Relaxed structures: SnGe2S3

In SnGe2S3, every Ge atom was replaced by Hg or Pb. Each began in the structure of SnGe2S3, and the atoms and the lattice relaxed within its symmetry.

SnGe2S3 (Immm), unstable to distortion according to a learned potential, relaxed in PBEsol (VASP):
{"group": "Immm", "cell": {"a": 3.859, "b": 5.493, "c": 11.665}, "sites": [["Ge", "4i", 0, 0, 0.3335], ["S", "2d", 0, 0.5, 0], ["S", "4j", 0, 0.5, 0.3219], ["Sn", "2a", 0, 0, 0]]}
